Relaxed structures: Cd3CSe

In Cd3CSe, every Se atom was replaced by S or Te. Each began in the structure of Cd3CSe, and the atoms and the lattice relaxed within its symmetry.

Cd3CSe (Pmmm), unstable to distortion according to a learned potential, relaxed in PBE (GPAW):
{"group": "Pmmm", "cell": {"a": 3.87, "b": 4.262, "c": 6.581}, "sites": [["C", "1h", 0.5, 0.5, 0.5], ["Cd", "1d", 0.5, 0, 0.5], ["Cd", "2r", 0, 0.5, 0.2644], ["Se", "1a", 0, 0, 0]]}

Cd3CS (Pmmm), unstable to distortion according to a learned potential, relaxed in PBE (GPAW):
{"group": "Pmmm", "cell": {"a": 3.864, "b": 4.207, "c": 6.369}, "sites": [["C", "1h", 0.5, 0.5, 0.5], ["Cd", "1d", 0.5, 0, 0.5], ["Cd", "2r", 0, 0.5, 0.2557], ["S", "1a", 0, 0, 0]]}

Cd3CTe (Pmmm), unstable to distortion according to a learned potential, relaxed in PBE (GPAW):
{"group": "Pmmm", "cell": {"a": 3.83, "b": 4.329, "c": 7.056}, "sites": [["C", "1h", 0.5, 0.5, 0.5], ["Cd", "1d", 0.5, 0, 0.5], ["Cd", "2r", 0, 0.5, 0.2797], ["Te", "1a", 0, 0, 0]]}

Cd3CS (Pmmm), held on the lattice of Cd3CSe, relaxed in PBE (GPAW):
{"group": "Pmmm", "cell": {"a": 3.87, "b": 4.262, "c": 6.581}, "sites": [["C", "1h", 0.5, 0.5, 0.5], ["Cd", "1d", 0.5, 0, 0.5], ["Cd", "2r", 0, 0.5, 0.255], ["S", "1a", 0, 0, 0]]}
